K2AuAlI6 (P4/mmm)

This crystal was modelled from Cs2AuInI6 (P4/mmm; itself made from CsPbI3 by substitution) by replacing Cs by K, then replacing In by Al.

How was it computed?
We optimised the atoms and lattice with plane-wave PBE in Quantum ESPRESSO, keeping the symmetry. For comparison we relaxed it with the machine-learned potential SevenNet-0.

Computing times, on virtual CPUs of a shared server
Method | k-points | One run
PBE (Quantum ESPRESSO) | 5×5×3 | 2.1 min on 6 CPUs
SevenNet-0 | n/a | under 1 s on 1 CPU
One run is the wall time to compute the 10-atom cell from scratch, at fixed geometry with those k-points, plus any analysis of its bands, orbitals and charges, which differs between methods.

A machine-learned potential finds that this structure, once disturbed, distorts and gains at least 163 meV per atom. The density of states is a broadened average over interpolated bands, and can be 20% or more from the value at the Fermi level itself. The formation energy's elemental references include the I2 molecule.

Where are the atoms?
The crystal is tetragonal, P4/mmm (No. 123), with a = 5.755 Å, c = 11.912 Å. Its sites are Al 1a (0, 0, 0); I 2f (0, 1/2, 0), 2g (0, 0, 0.2269), 2e (0, 1/2, 1/2); K 2h (1/2, 1/2, 0.2755); Au 1b (0, 0, 1/2).

What does the calculation predict?
Property | PBE | SevenNet-0
Formation energy (eV/atom) | −0.876 | −0.906
Volume per atom (Å³) | 39.45 | 39.61
Density of states at E_F (states/eV per atom) | 0.09 | n/a

It has no band gap in PBE, and the states at the Fermi level are mainly I p and Al s.

What is known of its stability?
At 0 K, SevenNet-0 finds it unstable, with imaginary vibration at the zone centre (down to 31i cm⁻¹).